Relaxed structures: KYS2

Biaxial strain was applied to KYS2 in the (11-20) plane. Positive strain is tensile. The atoms and the rest of the lattice relaxed, so that the only stress is the imposed one.

KYS2 (R-3m), relaxed in r2SCAN+D3(BJ)-ATM (our DFT code):
{"group": "R-3m", "cell": {"a": 4.025, "c": 21.811}, "sites": [["K", "3a", 0, 0, 0], ["S", "6c", 0, 0, 0.2347], ["Y", "3b", 0, 0, 0.5]]}

KYS2 (R-3m), -1% biaxial strain in the (11-20) plane, relaxed in r2SCAN (our DFT code):
{"group": "C2/m", "cell": {"a": 6.932, "b": 4.064, "c": 7.601, "beta": 107.7}, "sites": [["K", "2a", 0, 0, 0], ["S", "4i", 0.2341, 0, 0.7043], ["Y", "2d", 0, 0.5, 0.5]]}

KYS2 (R-3m), -1% biaxial strain in the (11-20) plane, relaxed in PBEsol (our DFT code):
{"group": "C2/m", "cell": {"a": 6.85, "b": 4.017, "c": 7.528, "beta": 107.66}, "sites": [["K", "2a", 0, 0, 0], ["S", "4i", 0.2342, 0, 0.7049], ["Y", "2d", 0, 0.5, 0.5]]}

KYS2 (R-3m), -1% biaxial strain in the (11-20) plane, relaxed in r2SCAN+D3(BJ)-ATM (our DFT code):
{"group": "C2/m", "cell": {"a": 6.901, "b": 4.047, "c": 7.557, "beta": 107.72}, "sites": [["K", "2a", 0, 0, 0], ["S", "4i", 0.2346, 0, 0.7056], ["Y", "2d", 0, 0.5, 0.5]]}

KYS2 (R-3m), -1% biaxial strain in the (11-20) plane, relaxed in HSE06 (our DFT code):
{"group": "C2/m", "cell": {"a": 6.925, "b": 4.06, "c": 7.616, "beta": 107.64}, "sites": [["K", "2a", 0, 0, 0], ["S", "4i", 0.2337, 0, 0.703], ["Y", "2d", 0, 0.5, 0.5]]}

KYS2 (R-3m), -1% biaxial strain in the (11-20) plane, relaxed in WC (SIESTA):
{"group": "C2/m", "cell": {"a": 6.855, "b": 4.02, "c": 7.552, "beta": 107.61}, "sites": [["K", "2a", 0, 0, 0], ["S", "4i", 0.2341, 0, 0.7047], ["Y", "2d", 0, 0.5, 0.5]]}

KYS2 (R-3m), +1% biaxial strain in the (11-20) plane, relaxed in r2SCAN (our DFT code):
{"group": "C2/m", "cell": {"a": 7.072, "b": 4.023, "c": 7.755, "beta": 107.7}, "sites": [["K", "2a", 0, 0, 0], ["S", "4i", 0.2344, 0, 0.7014], ["Y", "2d", 0, 0.5, 0.5]]}

KYS2 (R-3m), +1% biaxial strain in the (11-20) plane, relaxed in PBEsol (our DFT code):
{"group": "C2/m", "cell": {"a": 6.989, "b": 3.974, "c": 7.68, "beta": 107.66}, "sites": [["K", "2a", 0, 0, 0], ["S", "4i", 0.2347, 0, 0.7021], ["Y", "2d", 0, 0.5, 0.5]]}

KYS2 (R-3m), +1% biaxial strain in the (11-20) plane, relaxed in r2SCAN+D3(BJ)-ATM (our DFT code):
{"group": "C2/m", "cell": {"a": 7.041, "b": 4.004, "c": 7.709, "beta": 107.72}, "sites": [["K", "2a", 0, 0, 0], ["S", "4i", 0.2348, 0, 0.7028], ["Y", "2d", 0, 0.5, 0.5]]}

KYS2 (R-3m), +1% biaxial strain in the (11-20) plane, relaxed in HSE06 (our DFT code):
{"group": "C2/m", "cell": {"a": 7.065, "b": 4.018, "c": 7.77, "beta": 107.64}, "sites": [["K", "2a", 0, 0, 0], ["S", "4i", 0.234, 0, 0.7002], ["Y", "2d", 0, 0.5, 0.5]]}

KYS2 (R-3m), +1% biaxial strain in the (11-20) plane, relaxed in WC (SIESTA):
{"group": "C2/m", "cell": {"a": 6.994, "b": 3.978, "c": 7.704, "beta": 107.61}, "sites": [["K", "2a", 0, 0, 0], ["S", "4i", 0.2347, 0, 0.7018], ["Y", "2d", 0, 0.5, 0.5]]}

KYS2 (R-3m), +2% biaxial strain in the (11-20) plane, relaxed in r2SCAN (our DFT code):
{"group": "C2/m", "cell": {"a": 7.142, "b": 4.004, "c": 7.832, "beta": 107.7}, "sites": [["K", "2a", 0, 0, 0], ["S", "4i", 0.2344, 0, 0.7], ["Y", "2d", 0, 0.5, 0.5]]}

KYS2 (R-3m), +2% biaxial strain in the (11-20) plane, relaxed in PBEsol (our DFT code):
{"group": "C2/m", "cell": {"a": 7.058, "b": 3.955, "c": 7.756, "beta": 107.66}, "sites": [["K", "2a", 0, 0, 0], ["S", "4i", 0.2349, 0, 0.7006], ["Y", "2d", 0, 0.5, 0.5]]}

KYS2 (R-3m), +2% biaxial strain in the (11-20) plane, relaxed in LDA (VASP):
{"group": "C2/m", "cell": {"a": 6.989, "b": 3.914, "c": 7.637, "beta": 107.76}, "sites": [["K", "2a", 0, 0, 0], ["S", "4i", 0.2359, 0, 0.7032], ["Y", "2d", 0, 0.5, 0.5]]}

KYS2 (R-3m), +2% biaxial strain in the (11-20) plane, relaxed in r2SCAN+D3(BJ)-ATM (our DFT code):
{"group": "C2/m", "cell": {"a": 7.11, "b": 3.985, "c": 7.786, "beta": 107.72}, "sites": [["K", "2a", 0, 0, 0], ["S", "4i", 0.2349, 0, 0.7013], ["Y", "2d", 0, 0.5, 0.5]]}

KYS2 (R-3m), +2% biaxial strain in the (11-20) plane, relaxed in HSE06 (our DFT code):
{"group": "C2/m", "cell": {"a": 7.135, "b": 4.0, "c": 7.847, "beta": 107.64}, "sites": [["K", "2a", 0, 0, 0], ["S", "4i", 0.234, 0, 0.6987], ["Y", "2d", 0, 0.5, 0.5]]}

KYS2 (R-3m), +2% biaxial strain in the (11-20) plane, relaxed in WC (SIESTA):
{"group": "C2/m", "cell": {"a": 7.063, "b": 3.958, "c": 7.781, "beta": 107.61}, "sites": [["K", "2a", 0, 0, 0], ["S", "4i", 0.2348, 0, 0.7003], ["Y", "2d", 0, 0.5, 0.5]]}

KYS2 (R-3m), +2% biaxial strain in the (11-20) plane, other dimensions held, relaxed in r2SCAN (our DFT code):
{"group": "C2/m", "cell": {"a": 7.142, "b": 4.043, "c": 7.832, "beta": 107.7}, "sites": [["K", "2a", 0, 0, 0], ["S", "4i", 0.2338, 0, 0.6992], ["Y", "2d", 0, 0.5, 0.5]]}

KYS2 (R-3m), +2% biaxial strain in the (11-20) plane, other dimensions held, relaxed in PBEsol (our DFT code):
{"group": "C2/m", "cell": {"a": 7.058, "b": 3.995, "c": 7.756, "beta": 107.66}, "sites": [["K", "2a", 0, 0, 0], ["S", "4i", 0.2341, 0, 0.6997], ["Y", "2d", 0, 0.5, 0.5]]}

KYS2 (R-3m), +2% biaxial strain in the (11-20) plane, other dimensions held, relaxed in r2SCAN+D3(BJ)-ATM (our DFT code):
{"group": "C2/m", "cell": {"a": 7.11, "b": 4.025, "c": 7.786, "beta": 107.72}, "sites": [["K", "2a", 0, 0, 0], ["S", "4i", 0.2342, 0, 0.7006], ["Y", "2d", 0, 0.5, 0.5]]}

KYS2 (R-3m), +2% biaxial strain in the (11-20) plane, other dimensions held, relaxed in HSE06 (our DFT code):
{"group": "C2/m", "cell": {"a": 7.135, "b": 4.039, "c": 7.847, "beta": 107.64}, "sites": [["K", "2a", 0, 0, 0], ["S", "4i", 0.2333, 0, 0.6979], ["Y", "2d", 0, 0.5, 0.5]]}

KYS2 (R-3m), +2% biaxial strain in the (11-20) plane, other dimensions held, relaxed in WC (SIESTA):
{"group": "C2/m", "cell": {"a": 7.063, "b": 3.998, "c": 7.781, "beta": 107.61}, "sites": [["K", "2a", 0, 0, 0], ["S", "4i", 0.2341, 0, 0.6995], ["Y", "2d", 0, 0.5, 0.5]]}
